Relaxed structures: LiNbIrAl

The Al and Nb atoms of LiNbIrAl were arranged in different patterns on the sites that they share. All patterns used one cell of 16 atoms with 8 of these sites, and the atoms and the lattice relaxed.

LiNbIrAl (P42/mmc), relaxed in r2SCAN:
{"group": "P4_2/mmc", "cell": {"a": 4.31, "c": 6.32}, "sites": [["Al", "2f", 0.5, 0.5, 0.25], ["Ir", "2d", 0, 0.5, 0.5], ["Li", "2c", 0, 0.5, 0], ["Nb", "2e", 0, 0, 0.25]]}

LiNbIrAl (P42/mmc), relaxed in PBEsol:
{"group": "P4_2/mmc", "cell": {"a": 4.293, "c": 6.276}, "sites": [["Al", "2f", 0.5, 0.5, 0.25], ["Ir", "2d", 0, 0.5, 0.5], ["Li", "2c", 0, 0.5, 0], ["Nb", "2e", 0, 0, 0.25]]}

LiNbIrAl (P-42m), relaxed in PBEsol:
{"group": "P-42m", "cell": {"a": 6.205, "c": 6.044}, "sites": [["Al", "1a", 0, 0, 0], ["Al", "1b", 0.5, 0.5, 0.5], ["Al", "2e", 0, 0.5, 0], ["Ir", "4n", 0.2478, 0.2478, 0.2613], ["Li", "4n", 0.2491, 0.2491, 0.7687], ["Nb", "1c", 0, 0, 0.5], ["Nb", "1d", 0.5, 0.5, 0], ["Nb", "2f", 0, 0.5, 0.5]]}

LiNbIrAl (P4/nmm), relaxed in r2SCAN:
{"group": "P4/nmm", "origin": 2, "cell": {"a": 4.502, "c": 5.99}, "sites": [["Al", "2a", 0.25, 0.75, 0], ["Ir", "2c", 0.25, 0.25, 0.7248], ["Li", "2c", 0.25, 0.25, 0.2102], ["Nb", "2b", 0.25, 0.75, 0.5]]}

LiNbIrAl (P4/nmm), relaxed in PBEsol:
{"group": "P4/nmm", "origin": 2, "cell": {"a": 4.482, "c": 5.951}, "sites": [["Al", "2a", 0.25, 0.75, 0], ["Ir", "2c", 0.25, 0.25, 0.7258], ["Li", "2c", 0.25, 0.25, 0.2127], ["Nb", "2b", 0.25, 0.75, 0.5]]}
